Relaxed structures: TaSn2S4Se2

One point defect at a time was put into TaSn2S4Se2: S vacancy (next to 1 Sn and 2 Ta); Ta-on-Sn antisite; Se interstitial. The perfect cell has 27 atoms. Its lattice was held, and the atoms relaxed.

A neutral S vacancy (next to 1 Sn and 2 Ta) in TaSn2S4Se2 (C2/m), 27-atom cell, relaxed in r2SCAN+D3(BJ):
26
Lattice="6.8423 -5.3879 0.2181 6.8423 5.3879 0.2181 -2.3291 0 8.5301" pbc="T T T"
Ta 6.499 -2.263 0.255
Ta 6.499 2.263 0.255
S 8.428 -3.639 0.527
Ta 13.501 0 0.517
S 8.428 3.639 0.527
Se -0.418 0 2.631
Se 6.447 -1.814 2.719
Se 6.447 1.814 2.719
Sn 1.602 -1.769 2.947
Sn 1.602 1.769 2.947
Sn 8.534 0 3.003
S 3.412 0 3.284
S 10.309 -1.873 3.386
S 10.309 1.873 3.386
S 8.102 0 5.547
S 1.314 -1.791 5.584
S 1.314 1.791 5.584
Sn 3.058 -3.594 5.676
Sn 3.058 3.594 5.676
Sn 3.119 0 5.899
Se 5.022 -1.847 6.354
Se 11.752 0 6.448
Se 5.022 1.847 6.354
S 3.082 0 8.538
S 9.317 -1.625 8.614
S 9.317 1.625 8.614

A neutral S vacancy (next to 1 Sn and 2 Ta) in TaSn2S4Se2 (C2/m), 27-atom cell, relaxed in rVV10:
26
Lattice="6.7792 -5.4967 0.3375 6.7792 5.4967 0.3375 -2.1627 0 8.6543" pbc="T T T"
Ta 6.397 -2.267 0.365
Ta 6.397 2.267 0.365
S 8.331 -3.696 0.635
S 8.331 3.696 0.635
Ta 13.366 0 0.784
Se -0.461 0 2.673
Se 6.367 -1.815 2.861
Se 6.367 1.815 2.861
Sn 1.633 -1.812 3.027
Sn 1.633 1.812 3.027
Sn 8.546 0 3.21
S 3.485 0 3.348
S 10.356 -1.915 3.603
S 10.356 1.915 3.603
S 1.356 -1.833 5.744
S 1.356 1.833 5.744
Sn 3.152 -3.662 5.803
S 8.09 0 5.826
Sn 3.152 3.662 5.803
Sn 3.205 0 6.016
Se 5.157 -1.878 6.571
Se 5.157 1.878 6.571
Se 11.811 0 6.798
S 3.167 0 8.766
S 9.337 -1.66 9.017
S 9.337 1.66 9.017

A neutral Ta-on-Sn antisite in TaSn2S4Se2 (C2/m), 27-atom cell, relaxed in r2SCAN+D3(BJ):
27
Lattice="6.8423 -5.3879 0.2181 6.8423 5.3879 0.2181 -2.3291 0 8.5301" pbc="T T T"
Ta 6.804 -1.796 0.283
S 8.498 -3.594 0.502
S 8.498 0.002 0.502
S 8.483 3.592 0.47
Se -0.453 -0.011 2.498
Se 6.389 1.807 2.716
Se 6.351 -1.796 2.761
Sn 1.524 -1.796 2.901
Sn 1.559 1.808 2.932
S 3.338 -0.029 3.17
Sn 8.402 -0.012 3.15
S 10.18 1.825 3.388
S 10.172 -1.796 3.696
S 1.228 -1.796 5.492
S 1.328 1.869 5.647
Sn 3.056 -3.566 5.749
Sn 3.056 -0.026 5.749
S 8.171 -0.073 5.865
Se 5.001 -1.796 6.223
Ta 9.801 -1.796 6.218
Se 4.944 1.864 6.156
Se 11.786 -0.068 6.374
S 2.799 -3.595 8.396
S 2.799 0.003 8.396
S 2.694 3.592 8.457
Ta 4.442 1.806 8.699
Ta 11.284 -0.01 8.918

A neutral Ta-on-Sn antisite in TaSn2S4Se2 (C2/m), 27-atom cell, relaxed in rVV10:
27
Lattice="6.7792 -5.4967 0.3375 6.7792 5.4967 0.3375 -2.1627 0 8.6543" pbc="T T T"
Ta 6.66 -1.832 0.432
Ta 6.65 1.822 0.392
S 8.393 -3.667 0.584
S 8.393 0.002 0.584
S 8.377 3.664 0.576
Ta 13.429 0.01 0.73
Se -0.519 -0.054 2.554
Se 6.207 -1.832 2.893
Se 6.26 1.887 2.891
Sn 1.638 -1.832 2.992
Sn 1.607 1.839 2.966
S 3.482 -0.012 3.239
Sn 8.386 -0.007 3.304
S 10.261 1.845 3.577
S 10.207 -1.832 3.981
S 1.417 -1.832 5.667
Sn 3.28 -3.658 5.866
Sn 3.28 -0.006 5.866
S 1.36 1.866 5.85
S 8.139 -0.034 6.188
Se 5.199 -1.832 6.436
Ta 9.642 -1.832 6.392
Se 5.032 2.001 6.397
Se 11.812 -0.169 6.734
S 2.859 -3.667 8.618
S 2.859 0.003 8.618
S 2.774 3.664 8.637

A neutral Se interstitial in TaSn2S4Se2 (C2/m), 27-atom cell, relaxed in r2SCAN+D3(BJ):
28
Lattice="6.8423 -5.3879 0.2181 6.8423 5.3879 0.2181 -2.3291 0 8.5301" pbc="T T T"
S 8.882 -2.98 0.633
S 8.527 -0.023 0.577
S 8.589 3.209 0.616
Se -0.463 -0.004 2.45
Se 6.253 -1.798 2.726
Se 6.222 1.778 2.729
S 3.171 -0.01 3.127
Sn 8.259 -3.527 3.178
Sn 8.216 3.529 3.25
Sn 8.141 0.011 3.278
S 10.014 -1.725 3.488
S 9.997 1.751 3.499
S 1.061 1.744 5.511
S 1.071 -1.796 5.595
Sn 2.937 -0.027 5.691
S 7.823 -0.012 5.841
Sn 9.638 -1.807 6.01
Sn 9.681 1.759 6.086
Se 4.884 -1.843 6.173
Se 4.839 1.808 6.165
Se 11.601 -0.073 6.33
S 2.832 -0.031 8.373
Se -0.052 0.279 8.438
S 2.92 -3.654 8.524
S 2.748 3.477 8.456
Ta 4.481 -1.636 8.684
Ta 4.516 1.777 8.693
Ta 4.372 5.211 8.687

A neutral Se interstitial in TaSn2S4Se2 (C2/m), 27-atom cell, relaxed in rVV10:
28
Lattice="6.7792 -5.4967 0.3375 6.7792 5.4967 0.3375 -2.1627 0 8.6543" pbc="T T T"
S 8.498 -0.019 0.686
S 8.554 3.29 0.73
S 8.863 -2.972 0.805
Se -0.52 -0.013 2.516
Se 6.15 -1.829 2.889
Se 6.133 1.806 2.88
S 3.21 -0.007 3.176
Sn 8.186 -3.596 3.402
Sn 8.091 0.008 3.505
Sn 8.16 3.596 3.453
S 10.011 -1.768 3.689
S 9.995 1.787 3.69
S 1.097 -1.834 5.743
S 1.094 1.772 5.666
Sn 3.026 -0.041 5.814
S 7.79 -0.027 6.12
Sn 9.658 -1.848 6.259
Sn 9.691 1.785 6.341
Se 5.038 -1.909 6.389
Se 4.993 1.843 6.362
Se 11.666 -0.096 6.669
S 2.957 -0.028 8.639
Se 0.075 0.363 8.574
S 2.867 3.512 8.7
S 3.03 -3.72 8.785
Ta 4.597 -1.666 8.911
Ta 4.677 1.793 8.918
Ta 4.406 5.313 8.946
